Crystal record: Co3Cu (P4/mmm)

The starting structure is that of FeCo3 (P4/mmm), with Fe replaced by Cu.

Method
The geometry is from PBEsol (VASP, 500 eV cutoff) under symmetry constraints. Values from the machine-learned potential PET-OMat-S follow a separate relaxation.

Computing times, on virtual CPUs of a shared server
Method | k-points | One run
PBEsol (VASP) | 16×16×6 | 4.9 min on 1 CPU
PET-OMat-S | n/a | under 1 s on 1 CPU
One run is the wall time to compute the 4-atom cell from scratch, at fixed geometry with those k-points, plus any analysis of its bands, orbitals and charges, which differs between methods.

The plasma energy is the unscreened one, from the bands' slopes on the Fermi surface, which was sampled on a fine grid of its own, and not on the k-mesh. It is not the plasmon's energy, which is shifted by transitions between bands. Among metals that have been measured, Drude fits to optical data mostly come within 10% of such values for simple and noble metals. They are up to about 40% lower for transition metals and their compounds, and lower still for strongly correlated ones. The mean over directions is a root mean square. Bulk Co3Cu was computed with parallel spins. At its relaxed geometry under PBEsol, the lower of two antiparallel starts ends about 15 meV per magnetic atom higher, and no other order was tried.

Structure
The crystal is tetragonal (P4/mmm). Its primitive cell in POSCAR format:
Co3Cu
1.0
2.4548 0 0
0 2.4548 0
0 0 7.0489
Co Cu
3 1
Direct
0.5 0.5 0.7411
0 0 0.5
0.5 0.5 0.2589
0 0 0

Properties
Property | PBEsol | PET-OMat-S
Formation energy (eV/atom) | 0.098 | 0.089
Spin moment per atom (μB) | 1.17 | n/a
Volume per atom (Å³) | 10.62 | 11.12
Drude plasma energy (mean over directions), in eV | 6.23 | n/a

It has no band gap in PBEsol, and the states at the Fermi level are mainly Co d.

Stability
At 0 K, PBEsol finds no imaginary vibration at the zone centre. In PBEsol it is unstable against its elements.